Computed properties of TiTaSeTe3 (P3m1)

TiTaSeTe3 was derived from WReSeTe3 (P3m1; itself made from WTe2 by substitution) by replacing Re by Ta, then replacing W by Ti.

The geometry is from rev-vdW-DF2 (VASP, 450 eV cutoff) under symmetry constraints. Single-point runs followed with r2SCAN (VASP).

Computing times, on virtual CPUs of a shared server
Method | k-points | One run
rev-vdW-DF2 (VASP) | 12×12×3 | 4.1 min on 1 CPU
r2SCAN (VASP) | 12×12×3 | 5.2 min on 2 CPUs
One run is the wall time to compute the 6-atom cell from scratch, at fixed geometry with those k-points, plus any analysis of its bands, orbitals and charges, which differs between methods.

The density of states is a broadened average over interpolated bands, and can be 20% or more from the value at the Fermi level itself.

The crystal is trigonal (P3m1). Its primitive cell in POSCAR format:
TiTaSeTe3
1.0
1.8217 -3.1552 0
-3.6434 0 0
0 0 -13.5303
Se Te Ti Ta
1 3 1 1
Direct
0.3333 0.6667 0.1266
0.6667 0.3333 0.8916
0.6667 0.3333 0.6182
0.3333 0.6667 0.374
0.6667 0.3333 0.2349
0.3333 0.6667 0.7546

Formation energy (eV/atom): rev-vdW-DF2 gives −0.565
Volume per atom (Å³): rev-vdW-DF2 gives 25.92
Density of states at E_F (states/eV per atom): rev-vdW-DF2 gives 0.73, r2SCAN gives 0.62

It has no band gap in rev-vdW-DF2, and the states at the Fermi level are mainly Ta d and Ti d. Local-orbital vdW-DF2 in the program SIESTA disagrees on the volume per atom, giving 30.40 Å³.